Relaxed structures: Ga2B4As3Sb3

In Ga2B4As3Sb3, one B atom in 12 (site 3 of 4) was replaced by Be, Al or Si. All runs used one cell of 36 atoms, in which the atoms and the lattice relaxed.

Be substituting for B (site 3 of 4) in Ga2B4As3Sb3 (P3m1), 1 in 12, relaxed in r2SCAN (VASP):
{"group": "P31m", "cell": {"a": 6.539, "c": 18.59}, "sites": [["As", "1a", 0, 0, 0.0113], ["As", "2b", "1/3", "2/3", 0.0105], ["As", "3c", 0, 0.335, 0.3381], ["As", "3c", 0, 0.6668, 0.1915], ["B", "2b", "1/3", "2/3", 0.6154], ["B", "3c", 0, 0.334, 0.4491], ["B", "3c", 0, 0.6631, 0.7782], ["B", "3c", 0, 0.6664, 0.3029], ["Be", "1a", 0, 0, 0.6148], ["Ga", "1a", 0, 0, 0.1414], ["Ga", "2b", "1/3", "2/3", 0.1411], ["Ga", "3c", 0, 0.3322, 0.9602], ["Sb", "1a", 0, 0, 0.4881], ["Sb", "2b", "1/3", "2/3", 0.4916], ["Sb", "3c", 0, 0.3316, 0.8178], ["Sb", "3c", 0, 0.6579, 0.6547]]}

Be substituting for B (site 3 of 4) in Ga2B4As3Sb3 (P3m1), 1 in 12, relaxed in PBEsol (VASP):
{"group": "P31m", "cell": {"a": 6.509, "c": 18.545}, "sites": [["As", "1a", 0, 0, 0.0111], ["As", "2b", "1/3", "2/3", 0.0103], ["As", "3c", 0, 0.3349, 0.3386], ["As", "3c", 0, 0.6668, 0.1926], ["B", "2b", "1/3", "2/3", 0.6153], ["B", "3c", 0, 0.3341, 0.4497], ["B", "3c", 0, 0.6632, 0.7776], ["B", "3c", 0, 0.6667, 0.304], ["Be", "1a", 0, 0, 0.6149], ["Ga", "1a", 0, 0, 0.1412], ["Ga", "2b", "1/3", "2/3", 0.1409], ["Ga", "3c", 0, 0.3322, 0.9589], ["Sb", "1a", 0, 0, 0.4885], ["Sb", "2b", "1/3", "2/3", 0.492], ["Sb", "3c", 0, 0.3315, 0.8168], ["Sb", "3c", 0, 0.6579, 0.6544]]}

Al substituting for B (site 3 of 4) in Ga2B4As3Sb3 (P3m1), 1 in 12, relaxed in r2SCAN (VASP):
{"group": "P31m", "cell": {"a": 6.587, "c": 18.733}, "sites": [["Al", "1a", 0, 0, 0.386], ["As", "1a", 0, 0, 0.987], ["As", "2b", "1/3", "2/3", 0.9888], ["As", "3c", 0, 0.338, 0.6642], ["As", "3c", 0, 0.6668, 0.8095], ["B", "2b", "1/3", "2/3", 0.3859], ["B", "3c", 0, 0.3378, 0.5538], ["B", "3c", 0, 0.6602, 0.219], ["B", "3c", 0, 0.6655, 0.6991], ["Ga", "1a", 0, 0, 0.8578], ["Ga", "2b", "1/3", "2/3", 0.8586], ["Ga", "3c", 0, 0.331, 0.0375], ["Sb", "1a", 0, 0, 0.5221], ["Sb", "2b", "1/3", "2/3", 0.5101], ["Sb", "3c", 0, 0.3302, 0.179], ["Sb", "3c", 0, 0.634, 0.3413]]}

Al substituting for B (site 3 of 4) in Ga2B4As3Sb3 (P3m1), 1 in 12, relaxed in PBEsol (VASP):
{"group": "P31m", "cell": {"a": 6.559, "c": 18.683}, "sites": [["Al", "1a", 0, 0, 0.6139], ["As", "1a", 0, 0, 0.0131], ["As", "2b", "1/3", "2/3", 0.011], ["As", "3c", 0, 0.3379, 0.336], ["As", "3c", 0, 0.6668, 0.1913], ["B", "2b", "1/3", "2/3", 0.6137], ["B", "3c", 0, 0.3381, 0.4466], ["B", "3c", 0, 0.6602, 0.7806], ["B", "3c", 0, 0.6661, 0.3019], ["Ga", "1a", 0, 0, 0.1423], ["Ga", "2b", "1/3", "2/3", 0.1413], ["Ga", "3c", 0, 0.3307, 0.9616], ["Sb", "1a", 0, 0, 0.4775], ["Sb", "2b", "1/3", "2/3", 0.4901], ["Sb", "3c", 0, 0.3299, 0.8203], ["Sb", "3c", 0, 0.6324, 0.6586]]}

Si substituting for B (site 3 of 4) in Ga2B4As3Sb3 (P3m1), 1 in 12, relaxed in r2SCAN (VASP):
{"group": "P31m", "cell": {"a": 6.581, "c": 18.651}, "sites": [["As", "1a", 0, 0, 0.0128], ["As", "2b", "1/3", "2/3", 0.0117], ["As", "3c", 0, 0.3365, 0.3357], ["As", "3c", 0, 0.6668, 0.1917], ["B", "2b", "1/3", "2/3", 0.6117], ["B", "3c", 0, 0.3384, 0.4469], ["B", "3c", 0, 0.6628, 0.7801], ["B", "3c", 0, 0.6666, 0.3028], ["Ga", "1a", 0, 0, 0.1432], ["Ga", "2b", "1/3", "2/3", 0.1427], ["Ga", "3c", 0, 0.3319, 0.9628], ["Sb", "1a", 0, 0, 0.4772], ["Sb", "2b", "1/3", "2/3", 0.4885], ["Sb", "3c", 0, 0.3306, 0.8204], ["Sb", "3c", 0, 0.635, 0.6579], ["Si", "1a", 0, 0, 0.6129]]}

Si substituting for B (site 3 of 4) in Ga2B4As3Sb3 (P3m1), 1 in 12, relaxed in PBEsol (VASP):
{"group": "P31m", "cell": {"a": 6.552, "c": 18.607}, "sites": [["As", "1a", 0, 0, 0.0127], ["As", "2b", "1/3", "2/3", 0.0118], ["As", "3c", 0, 0.3366, 0.3359], ["As", "3c", 0, 0.667, 0.1925], ["B", "2b", "1/3", "2/3", 0.6115], ["B", "3c", 0, 0.3387, 0.4473], ["B", "3c", 0, 0.6629, 0.7797], ["B", "3c", 0, 0.6671, 0.3036], ["Ga", "1a", 0, 0, 0.143], ["Ga", "2b", "1/3", "2/3", 0.1428], ["Ga", "3c", 0, 0.3321, 0.962], ["Sb", "1a", 0, 0, 0.4766], ["Sb", "2b", "1/3", "2/3", 0.4886], ["Sb", "3c", 0, 0.3306, 0.8198], ["Sb", "3c", 0, 0.634, 0.6579], ["Si", "1a", 0, 0, 0.6125]]}
